Relaxed structures: Sc5InN6

In Sc5InN6, one N atom in 12 (site 2 of 4) was replaced by C, O or As. All runs used one cell of 24 atoms, in which the atoms and the lattice relaxed.

Sc5InN6 (Pmmm), relaxed in r2SCAN+D3(BJ)-ATM:
{"group": "Pmmm", "cell": {"a": 3.197, "b": 4.517, "c": 9.562}, "sites": [["In", "1f", 0.5, 0.5, 0], ["N", "1b", 0.5, 0, 0], ["N", "1g", 0, 0.5, 0.5], ["N", "2r", 0, 0.5, 0.1748], ["N", "2s", 0.5, 0, 0.3334], ["Sc", "1c", 0, 0, 0.5], ["Sc", "2q", 0, 0, 0.1682], ["Sc", "2t", 0.5, 0.5, 0.3345]]}

C substituting for N (site 2 of 4) in Sc5InN6 (Pmmm), 1 in 12, relaxed in r2SCAN:
{"group": "Fmmm", "cell": {"a": 6.437, "b": 9.043, "c": 19.307}, "sites": [["C", "4b", 0, 0, 0.5], ["In", "8h", 0, 0.2472, 0.5], ["N", "4a", 0, 0, 0], ["N", "8f", 0.25, 0.25, 0.25], ["N", "8i", 0, 0, 0.1676], ["N", "8i", 0, 0, 0.3321], ["N", "16j", 0.25, 0.25, 0.0897], ["Sc", "8d", 0.25, 0, 0.25], ["Sc", "16m", 0, 0.2495, 0.3325], ["Sc", "16n", 0.2485, 0, 0.085]]}

C substituting for N (site 2 of 4) in Sc5InN6 (Pmmm), 1 in 12, relaxed in PBEsol:
{"group": "Fmmm", "cell": {"a": 6.396, "b": 8.983, "c": 19.191}, "sites": [["C", "4b", 0, 0, 0.5], ["In", "8h", 0, 0.2469, 0.5], ["N", "4a", 0, 0, 0], ["N", "8f", 0.25, 0.25, 0.25], ["N", "8i", 0, 0, 0.1676], ["N", "8i", 0, 0, 0.3321], ["N", "16j", 0.25, 0.25, 0.0904], ["Sc", "8d", 0.25, 0, 0.25], ["Sc", "16m", 0, 0.2495, 0.3324], ["Sc", "16n", 0.2485, 0, 0.0851]]}

C substituting for N (site 2 of 4) in Sc5InN6 (Pmmm), 1 in 12, relaxed in r2SCAN+D3(BJ)-ATM:
{"group": "Fmmm", "cell": {"a": 6.42, "b": 9.021, "c": 19.256}, "sites": [["C", "4b", 0, 0, 0.5], ["In", "8h", 0, 0.2474, 0.5], ["N", "4a", 0, 0, 0], ["N", "8f", 0.25, 0.25, 0.25], ["N", "8i", 0, 0, 0.1676], ["N", "8i", 0, 0, 0.3321], ["N", "16j", 0.25, 0.25, 0.0896], ["Sc", "8d", 0.25, 0, 0.25], ["Sc", "16m", 0, 0.2495, 0.3325], ["Sc", "16n", 0.2486, 0, 0.085]]}

C substituting for N (site 2 of 4) in Sc5InN6 (Pmmm), 1 in 12, relaxed in HSE06:
{"group": "Fmmm", "cell": {"a": 6.422, "b": 9.022, "c": 19.256}, "sites": [["C", "4b", 0, 0, 0.5], ["In", "8h", 0, 0.2471, 0.5], ["N", "4a", 0, 0, 0], ["N", "8f", 0.25, 0.25, 0.25], ["N", "8i", 0, 0, 0.1675], ["N", "8i", 0, 0, 0.3321], ["N", "16j", 0.25, 0.25, 0.0896], ["Sc", "8d", 0.25, 0, 0.25], ["Sc", "16m", 0, 0.2496, 0.3326], ["Sc", "16n", 0.2485, 0, 0.0849]]}

O substituting for N (site 2 of 4) in Sc5InN6 (Pmmm), 1 in 12, relaxed in r2SCAN:
{"group": "Fmmm", "cell": {"a": 6.389, "b": 9.093, "c": 19.114}, "sites": [["In", "8h", 0, 0.2432, 0], ["N", "4a", 0, 0, 0], ["N", "8f", 0.25, 0.25, 0.25], ["N", "8i", 0, 0, 0.1655], ["N", "8i", 0, 0, 0.3344], ["N", "16j", 0.25, 0.25, 0.0852], ["O", "4b", 0, 0, 0.5], ["Sc", "8d", 0.25, 0, 0.25], ["Sc", "16m", 0, 0.2488, 0.3321], ["Sc", "16n", 0.2465, 0, 0.0862]]}

O substituting for N (site 2 of 4) in Sc5InN6 (Pmmm), 1 in 12, relaxed in PBEsol:
{"group": "Fmmm", "cell": {"a": 6.353, "b": 9.039, "c": 18.994}, "sites": [["In", "8h", 0, 0.2432, 0], ["N", "4a", 0, 0, 0], ["N", "8f", 0.25, 0.25, 0.25], ["N", "8i", 0, 0, 0.1656], ["N", "8i", 0, 0, 0.3342], ["N", "16j", 0.25, 0.25, 0.0857], ["O", "4b", 0, 0, 0.5], ["Sc", "8d", 0.25, 0, 0.25], ["Sc", "16m", 0, 0.2488, 0.332], ["Sc", "16n", 0.2467, 0, 0.0863]]}

O substituting for N (site 2 of 4) in Sc5InN6 (Pmmm), 1 in 12, relaxed in r2SCAN+D3(BJ)-ATM:
{"group": "Fmmm", "cell": {"a": 6.374, "b": 9.068, "c": 19.069}, "sites": [["In", "8h", 0, 0.2433, 0], ["N", "4a", 0, 0, 0], ["N", "8f", 0.25, 0.25, 0.25], ["N", "8i", 0, 0, 0.1656], ["N", "8i", 0, 0, 0.3344], ["N", "16j", 0.25, 0.25, 0.0852], ["O", "4b", 0, 0, 0.5], ["Sc", "8d", 0.25, 0, 0.25], ["Sc", "16m", 0, 0.2488, 0.3321], ["Sc", "16n", 0.2466, 0, 0.0862]]}

O substituting for N (site 2 of 4) in Sc5InN6 (Pmmm), 1 in 12, relaxed in HSE06:
{"group": "Fmmm", "cell": {"a": 6.372, "b": 9.07, "c": 19.069}, "sites": [["In", "8h", 0, 0.2428, 0], ["N", "4a", 0, 0, 0], ["N", "8f", 0.25, 0.25, 0.25], ["N", "8i", 0, 0, 0.1655], ["N", "8i", 0, 0, 0.3345], ["N", "16j", 0.25, 0.25, 0.0851], ["O", "4b", 0, 0, 0.5], ["Sc", "8d", 0.25, 0, 0.25], ["Sc", "16m", 0, 0.2489, 0.332], ["Sc", "16n", 0.2466, 0, 0.0862]]}

As substituting for N (site 2 of 4) in Sc5InN6 (Pmmm), 1 in 12, relaxed in r2SCAN:
{"group": "Fmm2", "cell": {"a": 8.904, "b": 20.487, "c": 6.634}, "sites": [["As", "4a", 0, 0, 0.2805], ["In", "8d", 0.2213, 0, 0.6335], ["N", "4a", 0, 0, 0.7877], ["N", "8b", 0.25, 0.25, 0.012], ["N", "8c", 0, 0.1703, 0.7633], ["N", "8c", 0, 0.1737, 0.264], ["N", "16e", 0.2481, 0.0996, 0.5093], ["Sc", "8c", 0, 0.0897, 0.9836], ["Sc", "8c", 0, 0.1052, 0.5034], ["Sc", "8c", 0, 0.2462, 0.0078], ["Sc", "16e", 0.248, 0.1711, 0.2576]]}

As substituting for N (site 2 of 4) in Sc5InN6 (Pmmm), 1 in 12, relaxed in PBEsol:
{"group": "Fmm2", "cell": {"a": 8.853, "b": 20.374, "c": 6.575}, "sites": [["As", "4a", 0, 0, 0.2821], ["In", "8d", 0.2211, 0, 0.6327], ["N", "4a", 0, 0, 0.7911], ["N", "8b", 0.25, 0.25, 0.0105], ["N", "8c", 0, 0.1707, 0.7635], ["N", "8c", 0, 0.1736, 0.2632], ["N", "16e", 0.248, 0.1001, 0.5078], ["Sc", "8c", 0, 0.0903, 0.9849], ["Sc", "8c", 0, 0.1053, 0.5045], ["Sc", "8c", 0, 0.2464, 0.0075], ["Sc", "16e", 0.248, 0.1715, 0.2582]]}

As substituting for N (site 2 of 4) in Sc5InN6 (Pmmm), 1 in 12, relaxed in r2SCAN+D3(BJ)-ATM:
{"group": "Fmm2", "cell": {"a": 8.889, "b": 20.414, "c": 6.61}, "sites": [["As", "4a", 0, 0, 0.2806], ["In", "8d", 0.2217, 0, 0.6355], ["N", "4a", 0, 0, 0.7877], ["N", "8b", 0.25, 0.25, 0.0114], ["N", "8c", 0, 0.1704, 0.763], ["N", "8c", 0, 0.1735, 0.2632], ["N", "16e", 0.2482, 0.0995, 0.5087], ["Sc", "8c", 0, 0.0898, 0.9841], ["Sc", "8c", 0, 0.1049, 0.5037], ["Sc", "8c", 0, 0.2464, 0.0077], ["Sc", "16e", 0.248, 0.1711, 0.2576]]}

As substituting for N (site 2 of 4) in Sc5InN6 (Pmmm), 1 in 12, relaxed in HSE06:
{"group": "Fmm2", "cell": {"a": 8.876, "b": 20.438, "c": 6.629}, "sites": [["As", "4a", 0, 0, 0.2805], ["In", "8d", 0.2212, 0, 0.6339], ["N", "4a", 0, 0, 0.7872], ["N", "8b", 0.25, 0.25, 0.0124], ["N", "8c", 0, 0.1701, 0.763], ["N", "8c", 0, 0.1737, 0.2637], ["N", "16e", 0.248, 0.0994, 0.5095], ["Sc", "8c", 0, 0.0895, 0.9834], ["Sc", "8c", 0, 0.1053, 0.5034], ["Sc", "8c", 0, 0.2462, 0.0082], ["Sc", "16e", 0.2479, 0.171, 0.2572]]}
